Relaxed structures: CaPd2Sn

Films of CaPd2Sn with (10-10) faces were cut to different thicknesses. Each has the bulk's composition, and bare surfaces. Indices refer to the conventional cell of the ordered crystal (P63/mmc). The in-plane lattice was held at the bulk's, and all atoms relaxed.

CaPd2Sn (P63/mmc), relaxed in PBEsol:
{"group": "P6_3/mmc", "cell": {"a": 4.536, "c": 9.038}, "sites": [["Ca", "2c", "1/3", "2/3", 0.25], ["Pd", "4f", "1/3", "2/3", 0.5758], ["Sn", "2a", 0, 0, 0]]}

CaPd2Sn (P63/mmc), relaxed in r2SCAN+D3(BJ)-ATM:
{"group": "P6_3/mmc", "cell": {"a": 4.552, "c": 9.092}, "sites": [["Ca", "2c", "1/3", "2/3", 0.25], ["Pd", "4f", "1/3", "2/3", 0.5748], ["Sn", "2a", 0, 0, 0]]}

The (10-10) surface of CaPd2Sn (P63/mmc), 3.9 Å film, relaxed in r2SCAN:
8
Lattice="4.5664 0 0 0 9.2083 0 0 0 15.6183" pbc="T T F"
Ca 0 2.302 6.492
Pd 0 5.519 6.748
Pd 0 8.293 6.748
Sn 2.283 0 7.809
Sn 2.283 4.604 7.809
Pd 0 0.915 8.87
Pd 0 3.689 8.87
Ca 0 6.906 9.126

The (10-10) surface of CaPd2Sn (P63/mmc), 3.9 Å film, relaxed in PBEsol:
8
Lattice="4.5355 0 0 0 9.0426 0 0 0 15.6183" pbc="T T F"
Ca 0 2.261 6.466
Pd 0 5.432 6.767
Pd 0 8.132 6.767
Sn 2.268 0 7.809
Sn 2.268 4.521 7.809
Pd 0 0.91 8.852
Pd 0 3.611 8.852
Ca 0 6.782 9.153

The (10-10) surface of CaPd2Sn (P63/mmc), 3.9 Å film, relaxed in r2SCAN+D3(BJ)-ATM:
8
Lattice="4.5518 0 0 0 9.0911 0 0 0 15.6183" pbc="T T F"
Ca 0 2.273 6.489
Pd 0 5.44 6.728
Pd 0 8.196 6.728
Sn 2.276 0 7.809
Sn 2.276 4.546 7.809
Pd 0 0.895 8.89
Pd 0 3.651 8.89
Ca 0 6.818 9.129

The (10-10) surface of CaPd2Sn (P63/mmc), 7.9 Å film, relaxed in r2SCAN:
16
Lattice="4.5664 0 0 0 9.2083 0 0 0 19.5458" pbc="T T F"
Pd 0 5.52 6.695
Pd 0 8.292 6.695
Ca 0 2.302 6.766
Sn 2.283 4.833 7.761
Sn 2.283 8.979 7.761
Pd 0 0.637 9.091
Pd 0 3.967 9.091
Ca 0 6.906 9.319
Ca 2.283 2.302 10.227
Pd 2.283 5.241 10.455
Pd 2.283 8.571 10.455
Sn 0 0.229 11.785
Sn 0 4.375 11.785
Ca 2.283 6.906 12.78
Pd 2.283 0.916 12.851
Pd 2.283 3.688 12.851

The (10-10) surface of CaPd2Sn (P63/mmc), 7.9 Å film, relaxed in PBEsol:
16
Lattice="4.5355 0 0 0 9.0426 0 0 0 19.5458" pbc="T T F"
Ca 0 2.261 6.733
Pd 0 5.427 6.712
Pd 0 8.137 6.712
Sn 2.268 4.788 7.788
Sn 2.268 8.775 7.788
Pd 0 0.669 9.082
Pd 0 3.853 9.082
Ca 0 6.782 9.337
Ca 2.268 2.261 10.209
Pd 2.268 5.19 10.464
Pd 2.268 8.374 10.464
Sn 0 0.267 11.757
Sn 0 4.254 11.757
Pd 2.268 0.905 12.834
Pd 2.268 3.616 12.834
Ca 2.268 6.782 12.813

The (10-10) surface of CaPd2Sn (P63/mmc), 7.9 Å film, relaxed in r2SCAN+D3(BJ)-ATM:
16
Lattice="4.5518 0 0 0 9.0911 0 0 0 19.5458" pbc="T T F"
Ca 0 2.273 6.73
Pd 0 5.442 6.689
Pd 0 8.195 6.689
Sn 2.276 4.766 7.763
Sn 2.276 8.87 7.763
Pd 0 0.658 9.095
Pd 0 3.888 9.095
Ca 0 6.818 9.311
Ca 2.276 2.273 10.235
Pd 2.276 5.203 10.45
Pd 2.276 8.433 10.45
Sn 0 0.221 11.782
Sn 0 4.325 11.782
Ca 2.276 6.818 12.816
Pd 2.276 0.896 12.857
Pd 2.276 3.649 12.857

The (10-10) surface of CaPd2Sn (P63/mmc), 11.8 Å film, relaxed in r2SCAN:
24
Lattice="4.5664 0 0 0 9.2083 0 0 0 23.4732" pbc="T T F"
Ca 0 2.302 6.709
Pd 0 5.51 6.661
Pd 0 8.303 6.661
Sn 2.283 4.76 7.724
Sn 2.283 9.053 7.724
Pd 0 0.691 9.068
Pd 0 3.913 9.068
Ca 0 6.906 9.222
Ca 2.283 2.302 10.387
Pd 2.283 5.209 10.409
Pd 2.283 8.603 10.409
Sn 0 0 11.737
Sn 0 4.604 11.737
Pd 2.283 0.605 13.064
Pd 2.283 3.999 13.064
Ca 2.283 6.906 13.086
Ca 0 2.302 14.251
Pd 0 5.295 14.405
Pd 0 8.517 14.405
Sn 2.283 0.156 15.749
Sn 2.283 4.448 15.749
Pd 0 0.905 16.812
Pd 0 3.699 16.812
Ca 0 6.906 16.764

The (10-10) surface of CaPd2Sn (P63/mmc), 11.8 Å film, relaxed in PBEsol:
24
Lattice="4.5355 0 0 0 9.0426 0 0 0 23.4732" pbc="T T F"
Ca 0 2.261 6.717
Pd 0 5.412 6.701
Pd 0 8.151 6.701
Sn 2.268 4.701 7.776
Sn 2.268 8.863 7.776
Pd 0 0.71 9.092
Pd 0 3.811 9.092
Ca 0 6.782 9.244
Ca 2.268 2.261 10.375
Pd 2.268 5.18 10.435
Pd 2.268 8.384 10.435
Sn 0 0 11.737
Sn 0 4.521 11.737
Pd 2.268 0.659 13.038
Pd 2.268 3.862 13.038
Ca 2.268 6.782 13.099
Ca 0 2.261 14.229
Pd 0 5.231 14.381
Pd 0 8.332 14.381
Sn 2.268 0.179 15.698
Sn 2.268 4.342 15.698
Pd 0 0.891 16.772
Pd 0 3.63 16.772
Ca 0 6.782 16.756

The (10-10) surface of CaPd2Sn (P63/mmc), 11.8 Å film, relaxed in r2SCAN+D3(BJ)-ATM:
24
Lattice="4.5518 0 0 0 9.0911 0 0 0 23.4732" pbc="T T F"
Ca 0 2.273 6.69
Pd 0 5.431 6.662
Pd 0 8.206 6.662
Sn 2.276 4.693 7.74
Sn 2.276 8.943 7.74
Pd 0 0.706 9.082
Pd 0 3.84 9.082
Ca 0 6.818 9.223
Ca 2.276 2.273 10.392
Pd 2.276 5.178 10.416
Pd 2.276 8.458 10.416
Sn 0 0 11.737
Sn 0 4.546 11.737
Pd 2.276 0.633 13.057
Pd 2.276 3.913 13.057
Ca 2.276 6.818 13.082
Ca 0 2.273 14.251
Pd 0 5.251 14.392
Pd 0 8.385 14.392
Sn 2.276 0.148 15.734
Sn 2.276 4.398 15.734
Pd 0 0.885 16.811
Pd 0 3.661 16.811
Ca 0 6.818 16.784
